Crystal record: TiNi2Ge2 (I4/mmm)

This crystal was derived from TiNi2Si2 (I4/mmm) by replacing Si by Ge.

How was it computed?
r2SCAN: meta-GGA DFT (VASP), gave the structure
RPA@r2SCAN: random-phase approximation (VASP), at the r2SCAN geometry
MACE-MPA-0: machine-learned potential, relaxed for itself

Computing times, on virtual CPUs of a shared AMD EPYC server
Method | k-points | One run
r2SCAN (VASP) | 10×10×10 | not given
r2SCAN (GPAW) | 10×10×10 | 8.7 min on 8 CPUs
r2SCAN-L (VASP) | 10×10×10 | not given
r2SCAN+rVV10 (VASP) | 10×10×10 | not given
RPA@r2SCAN (VASP) | n/a | not given
MACE-MPA-0 | n/a | under 1 s on 1 CPU
One run is the wall time to compute the 5-atom cell from scratch, at fixed geometry with those k-points, plus any analysis of its bands, orbitals and charges, which differs between methods. The RPA's time for a cell covers about twenty starts of its program, on the primitive cell and several k-meshes, which count as one run.

The properties listed below are for a state with no moment on Ni. The RPA's numerical error is about 5 meV per atom in a crystal with a clear gap and 15 in one without, or at times three times that, so it doesn't resolve smaller differences. Its formation energies count from magnetic elements whose own energies can be 0.1 to 0.2 eV per atom off. The density of states is a broadened average over interpolated bands, and can be 20% or more from the value at the Fermi level itself.

Where are the atoms?
The crystal is tetragonal (I4/mmm). Its primitive cell in extended XYZ format, in Å:
5
Lattice="-3.6802 0 0 0 3.6802 0 1.8401 -1.8401 -5.1252" pbc="T T T"
Ge -1.84 1.84 -1.183
Ge 0 0 -3.942
Ti 0 0 0
Ni -1.84 0 -2.563
Ni 0 1.84 -2.563

What does the calculation predict?
Property | r2SCAN | RPA@r2SCAN | MACE-MPA-0
Formation energy (eV/atom) | −0.375 | −0.338 | −0.405
Volume per atom (Å³) | 13.88 | n/a | 14.14
Bulk modulus (GPa) | n/a | n/a | 169
Density of states within 0.4 eV of E_F (states/eV per atom) | 0.74 | n/a | n/a

It has no band gap in r2SCAN, and the states at the Fermi level are mainly Ni d and Ti d.

What is known of its stability?
At 0 K, MACE-MPA-0 finds no imaginary vibration in a supercell of 40 atoms.